Relaxed structures: Nb3IrPt2

In Nb3IrPt2, every Nb atom was replaced by Mo or W. Each began in the structure of Nb3IrPt2, and the atoms and the lattice relaxed within its symmetry.

Nb3IrPt2 (P4/mmm), relaxed in rev-vdW-DF2 (VASP):
{"group": "P4/mmm", "cell": {"a": 2.832, "c": 12.113}, "sites": [["Ir", "1d", 0.5, 0.5, 0.5], ["Nb", "1a", 0, 0, 0], ["Nb", "2g", 0, 0, 0.3395], ["Pt", "2h", 0.5, 0.5, 0.1678]]}

Nb3IrPt2 (P4/mmm), relaxed in OFR2 (VASP):
{"group": "P4/mmm", "cell": {"a": 2.811, "c": 12.032}, "sites": [["Ir", "1d", 0.5, 0.5, 0.5], ["Nb", "1a", 0, 0, 0], ["Nb", "2g", 0, 0, 0.3397], ["Pt", "2h", 0.5, 0.5, 0.1678]]}

Mo3IrPt2 (P4/mmm), relaxed in r2SCAN (our DFT code):
{"group": "P4/mmm", "cell": {"a": 2.722, "c": 12.165}, "sites": [["Ir", "1d", 0.5, 0.5, 0.5], ["Mo", "1a", 0, 0, 0], ["Mo", "2g", 0, 0, 0.3395], ["Pt", "2h", 0.5, 0.5, 0.1687]]}

Mo3IrPt2 (P4/mmm), relaxed in PBEsol (our DFT code):
{"group": "P4/mmm", "cell": {"a": 2.711, "c": 12.077}, "sites": [["Ir", "1d", 0.5, 0.5, 0.5], ["Mo", "1a", 0, 0, 0], ["Mo", "2g", 0, 0, 0.339], ["Pt", "2h", 0.5, 0.5, 0.1684]]}

Mo3IrPt2 (P4/mmm), relaxed in rev-vdW-DF2 (VASP):
{"group": "P4/mmm", "cell": {"a": 2.727, "c": 12.154}, "sites": [["Ir", "1d", 0.5, 0.5, 0.5], ["Mo", "1a", 0, 0, 0], ["Mo", "2g", 0, 0, 0.339], ["Pt", "2h", 0.5, 0.5, 0.1684]]}

Mo3IrPt2 (P4/mmm), relaxed in OFR2 (VASP):
{"group": "P4/mmm", "cell": {"a": 2.715, "c": 12.112}, "sites": [["Ir", "1d", 0.5, 0.5, 0.5], ["Mo", "1a", 0, 0, 0], ["Mo", "2g", 0, 0, 0.3391], ["Pt", "2h", 0.5, 0.5, 0.1684]]}

W3IrPt2 (P4/mmm), relaxed in PBEsol (our DFT code):
{"group": "P4/mmm", "cell": {"a": 2.726, "c": 12.096}, "sites": [["Ir", "1d", 0.5, 0.5, 0.5], ["Pt", "2h", 0.5, 0.5, 0.1688], ["W", "1a", 0, 0, 0], ["W", "2g", 0, 0, 0.3387]]}

W3IrPt2 (P4/mmm), relaxed in rev-vdW-DF2 (VASP):
{"group": "P4/mmm", "cell": {"a": 2.738, "c": 12.163}, "sites": [["Ir", "1d", 0.5, 0.5, 0.5], ["Pt", "2h", 0.5, 0.5, 0.1688], ["W", "1a", 0, 0, 0], ["W", "2g", 0, 0, 0.3387]]}

W3IrPt2 (P4/mmm), relaxed in OFR2 (VASP):
{"group": "P4/mmm", "cell": {"a": 2.729, "c": 12.129}, "sites": [["Ir", "1d", 0.5, 0.5, 0.5], ["Pt", "2h", 0.5, 0.5, 0.1688], ["W", "1a", 0, 0, 0], ["W", "2g", 0, 0, 0.3387]]}

W3IrPt2 (P4/mmm), held on the lattice of Nb3IrPt2, relaxed in r2SCAN (our DFT code):
{"group": "P4/mmm", "cell": {"a": 2.824, "c": 12.094}, "sites": [["Ir", "1d", 0.5, 0.5, 0.5], ["Pt", "2h", 0.5, 0.5, 0.1699], ["W", "1a", 0, 0, 0], ["W", "2g", 0, 0, 0.3393]]}

W3IrPt2 (P4/mmm), held on the lattice of Nb3IrPt2, relaxed in PBEsol (our DFT code):
{"group": "P4/mmm", "cell": {"a": 2.806, "c": 12.015}, "sites": [["Ir", "1d", 0.5, 0.5, 0.5], ["Pt", "2h", 0.5, 0.5, 0.1695], ["W", "1a", 0, 0, 0], ["W", "2g", 0, 0, 0.3388]]}

W3IrPt2 (P4/mmm), held on the lattice of Nb3IrPt2, relaxed in rev-vdW-DF2 (VASP):
{"group": "P4/mmm", "cell": {"a": 2.832, "c": 12.113}, "sites": [["Ir", "1d", 0.5, 0.5, 0.5], ["Pt", "2h", 0.5, 0.5, 0.1696], ["W", "1a", 0, 0, 0], ["W", "2g", 0, 0, 0.3389]]}

W3IrPt2 (P4/mmm), held on the lattice of Nb3IrPt2, relaxed in OFR2 (VASP):
{"group": "P4/mmm", "cell": {"a": 2.811, "c": 12.033}, "sites": [["Ir", "1d", 0.5, 0.5, 0.5], ["Pt", "2h", 0.5, 0.5, 0.1695], ["W", "1a", 0, 0, 0], ["W", "2g", 0, 0, 0.3389]]}
